Relaxed structures: BeZnSe2

The crystal structure of BeZnSe2 was changed from Pmn21 to P-4m2, Pmc21 or I-42d. The composition was held, and the atoms and the lattice relaxed within each structure's symmetry.

BeZnSe2 (Pmn21), relaxed in PBEsol+D3 (GPAW):
{"group": "Pmn2_1", "cell": {"a": 3.764, "b": 7.574, "c": 5.334}, "sites": [["Be", "2a", 0, 0.6157, 0.9985], ["Se", "2a", 0, 0.3922, 0.7288], ["Se", "2a", 0, 0.8606, 0.7764], ["Zn", "2a", 0, 0.1368, 0.999]]}

BeZnSe2 (P-4m2), relaxed in r2SCAN (VASP):
{"group": "P-4m2", "cell": {"a": 3.815, "c": 5.465}, "sites": [["Be", "1c", 0.5, 0.5, 0.5], ["Se", "2g", 0, 0.5, 0.275], ["Zn", "1a", 0, 0, 0]]}

BeZnSe2 (P-4m2), relaxed in PBEsol+D3 (GPAW):
{"group": "P-4m2", "cell": {"a": 3.764, "c": 5.384}, "sites": [["Be", "1c", 0.5, 0.5, 0.5], ["Se", "2g", 0, 0.5, 0.2754], ["Zn", "1a", 0, 0, 0]]}

BeZnSe2 (Pmc21), relaxed in r2SCAN (VASP):
{"group": "Pmc2_1", "cell": {"a": 3.805, "b": 6.639, "c": 6.293}, "sites": [["Be", "2b", 0.5, 0.34, 0.5037], ["Se", "2a", 0, 0.1828, 0.6118], ["Se", "2b", 0.5, 0.3517, 0.1458], ["Zn", "2a", 0, 0.1701, 0.9998]]}

BeZnSe2 (Pmc21), relaxed in PBEsol+D3 (GPAW):
{"group": "Pmc2_1", "cell": {"a": 3.751, "b": 6.541, "c": 6.206}, "sites": [["Be", "2b", 0.5, 0.3384, 0.5041], ["Se", "2a", 0, 0.1818, 0.6113], ["Se", "2b", 0.5, 0.3526, 0.1464], ["Zn", "2a", 0, 0.1715, 0.9993]]}

BeZnSe2 (I-42d), relaxed in PBEsol+D3 (GPAW):
{"group": "I-42d", "cell": {"a": 5.357, "c": 10.57}, "sites": [["Be", "4b", 0, 0, 0.5], ["Se", "8d", 0.2182, 0.75, 0.625], ["Zn", "4a", 0, 0, 0]]}
